Crystal record: Rb2MgZnF6 (P4/mmm)

Rb2MgZnF6 was derived from K2CaZnF6 (P4/mmm; itself made from KZnF3 by substitution) by replacing K by Rb, then replacing Ca by Mg.

How was it computed?
We optimised the atoms and lattice with plane-wave PBEsol in VASP, keeping the symmetry. For comparison we relaxed it with the machine-learned potential PET-MAD-S 1.6+D3(BJ).

Computing times, on virtual CPUs of a shared server
Method | k-points | One run
PBEsol (VASP) | 6×6×3 | 76 s on 1 CPU
PET-MAD-S 1.6+D3(BJ) | n/a | under 1 s on 1 CPU
One run is the wall time to compute the 10-atom cell from scratch, at fixed geometry with those k-points, plus any analysis of its bands, orbitals and charges, which differs between methods.

Where are the atoms?
The crystal is tetragonal (P4/mmm). Its primitive cell in JSON:
{"lattice_angstrom": [[4.0839, 0.0, 0.0], [0.0, 4.0839, 0.0], [0.0, 0.0, 8.1685]], "species": ["F", "F", "F", "F", "F", "F", "Rb", "Rb", "Mg", "Zn"], "fractional": [[0.5, 0.5, 0.7535], [0.0, 0.5, 0.0], [0.5, 0.0, 0.0], [0.5, 0.5, 0.2465], [0.0, 0.5, 0.5], [0.5, 0.0, 0.5], [0.0, 0.0, 0.7497], [0.0, 0.0, 0.2503], [0.5, 0.5, 0.0], [0.5, 0.5, 0.5]]}

What is known of its stability?
At 0 K, PBEsol finds no imaginary vibration at the zone centre.

What does the calculation predict?
Band gap (eV): PBEsol gives 4.43
Formation energy (eV/atom): PBEsol gives −2.921, PET-MAD-S 1.6+D3(BJ) gives −3.239
Volume per atom (Å³): PBEsol gives 13.62, PET-MAD-S 1.6+D3(BJ) gives 13.42
Mean static permittivity: PBEsol gives 7.0
Bulk modulus (GPa): PBEsol gives 76, PET-MAD-S 1.6+D3(BJ) gives 80
Harmonic-mean electron mass (m_e): PBEsol gives 0.524

In PBEsol the gap is indirect; the valence edge is mainly F p and Zn d; the conduction edge is mainly Zn s and F s.